Relaxed structures: AlN

In strained AlN, one Al atom in 16 was replaced by Si, Sn or Pb. All runs used one cell of 32 atoms, in which the atoms and the lattice normal to the strained plane relaxed.

AlN (R3m), under +2.25% of biaxial strain in the (111) plane, relaxed in PBEsol (VASP):
{"group": "R3m", "cell": {"a": 3.165, "c": 7.521}, "sites": [["Al", "3a", 0, 0, 0.0014], ["N", "3a", 0, 0, 0.7486]]}

Si substituting for Al in AlN (R3m), under +2.25% of biaxial strain in the (111) plane, 1 in 16, relaxed in PBEsol (VASP):
{"group": "R3m", "cell": {"a": 12.66, "c": 7.478}, "sites": [["Al", "9b", 0.0001, 0.5, 0.9983], ["Al", "9b", 0.0825, 0.165, 0.6637], ["Al", "9b", 0.1685, 0.0843, 0.3306], ["Al", "18c", 0.084, 0.4158, 0.6661], ["N", "3a", 0, 0, 0.238], ["N", "9b", 0.0011, 0.5005, 0.253], ["N", "9b", 0.0783, 0.1565, 0.9227], ["N", "9b", 0.1661, 0.083, 0.5838], ["N", "18c", 0.0833, 0.4157, 0.9183], ["Si", "3a", 0, 0, 0.9992]]}

Sn substituting for Al in AlN (R3m), under +2.25% of biaxial strain in the (111) plane, 1 in 16, relaxed in PBEsol (VASP):
{"group": "R3m", "cell": {"a": 12.66, "c": 7.588}, "sites": [["Al", "9b", 0.0842, 0.1685, 0.6601], ["Al", "9b", 0.1667, 0.3335, 0.3323], ["Al", "9b", 0.1699, 0.0849, 0.3363], ["Al", "18c", 0.0797, 0.4124, 0.667], ["N", "3a", 0, 0, 0.2673], ["N", "9b", 0.0902, 0.1804, 0.9119], ["N", "9b", 0.167, 0.0835, 0.5863], ["N", "9b", 0.1673, 0.3346, 0.5831], ["N", "18c", 0.0012, 0.2498, 0.251], ["Sn", "3a", 0, 0, 0.9949]]}

Pb substituting for Al in AlN (R3m), under +2.25% of biaxial strain in the (111) plane, 1 in 16, spin-polarized, relaxed in PBEsol (VASP):
{"group": "R3m", "cell": {"a": 12.66, "c": 7.653}, "sites": [["Al", "9b", 0.0852, 0.1704, 0.6605], ["Al", "9b", 0.1668, 0.3335, 0.3329], ["Al", "9b", 0.1692, 0.0846, 0.3391], ["Al", "18c", 0.0005, 0.2552, 0.9996], ["N", "3a", 0, 0, 0.2889], ["N", "9b", 0.0977, 0.1954, 0.9039], ["N", "9b", 0.1677, 0.0839, 0.5881], ["N", "9b", 0.168, 0.336, 0.5808], ["N", "18c", 0.0027, 0.2495, 0.2503], ["Pb", "3a", 0, 0, 0.9962]]}
